Relaxed structures: Mg3Al2N4

In Mg3Al2N4, a fraction x of the Mg atoms was replaced by Zn. Every composition used one cell of 18 atoms with 6 of these sites, and the atoms and the lattice relaxed.

Mg5ZnAl4N8 (P1), relaxed in PBEsol (VASP):
18
Lattice="0.067 -5.2192 -3.4717 0.0502 -5.2183 3.471 -5.5015 0.0426 0.0129" pbc="T T T"
N -3.175 -3.805 -2.354
N -4.959 -6.634 -2.329
Al -0.501 -7.196 -0.861
Al -2.106 -3.24 -0.898
Mg -4.09 -5.184 -0.818
N -2.268 -6.623 -0.659
N -0.369 -3.872 -0.675
Mg -1.347 -5.24 0.627
N -5.044 -6.551 0.69
N -3.08 -3.771 0.652
Zn -5.196 -8.877 0.912
Al -3.261 -7.107 0.855
Al -4.885 -3.286 0.859
Mg -2.941 -1.444 0.868
N -2.239 -6.501 2.374
N -0.378 -3.931 2.415
Mg -0.117 -6.172 2.716
Mg -2.519 -4.119 2.679

Mg3Zn3Al4N8 (C2), relaxed in PBEsol (VASP):
{"group": "C2", "cell": {"a": 10.768, "b": 6.779, "c": 5.517, "beta": 91.56}, "sites": [["Al", "4c", 0.1801, 0.6245, 0.3536], ["Al", "4c", 0.1906, 0.3771, 0.8569], ["Mg", "2b", 0, 0.3722, 0.5], ["Mg", "4c", 0.0853, 0.8892, 0.79], ["N", "4c", 0.1275, 0.8544, 0.1706], ["N", "4c", 0.13, 0.5984, 0.6758], ["N", "4c", 0.1319, 0.4012, 0.1724], ["N", "4c", 0.1432, 0.1591, 0.6638], ["Zn", "2a", 0, 0.5602, 0], ["Zn", "4c", 0.1514, 0.1299, 0.2945]]}

MgZn5Al4N8 (C2), relaxed in PBEsol (VASP):
{"group": "C2", "cell": {"a": 13.166, "b": 6.441, "c": 5.397, "beta": 96.77}, "sites": [["Al", "4c", 0.1792, 0.3782, 0.6458], ["Al", "4c", 0.1804, 0.6253, 0.1476], ["Mg", "2a", 0, 0.4459, 0], ["N", "4c", 0.113, 0.5952, 0.8141], ["N", "4c", 0.1131, 0.4067, 0.3133], ["N", "4c", 0.1732, 0.1307, 0.8278], ["N", "4c", 0.1755, 0.8711, 0.3297], ["Zn", "2b", 0, 0.5412, 0.5], ["Zn", "4c", 0.139, 0.8682, 0.6681], ["Zn", "4c", 0.1424, 0.1311, 0.1715]]}

Zn3Al2N4 (C2/c), relaxed in r2SCAN (VASP):
{"group": "C2/c", "cell": {"a": 14.062, "b": 6.416, "c": 5.606, "beta": 100.45}, "sites": [["Al", "8f", 0.1833, 0.3785, 0.5448], ["N", "8f", 0.1322, 0.3971, 0.8359], ["N", "8f", 0.1783, 0.1274, 0.3771], ["Zn", "4e", 0, 0.4047, 0.75], ["Zn", "8f", 0.1495, 0.1303, 0.0271]]}

Zn3Al2N4 (C2/c), relaxed in PBEsol (VASP):
{"group": "C2/c", "cell": {"a": 14.16, "b": 6.398, "c": 5.605, "beta": 100.73}, "sites": [["Al", "8f", 0.1828, 0.3783, 0.5434], ["N", "8f", 0.1311, 0.3964, 0.8335], ["N", "8f", 0.1793, 0.1262, 0.3738], ["Zn", "4e", 0, 0.405, 0.75], ["Zn", "8f", 0.1512, 0.1309, 0.0249]]}
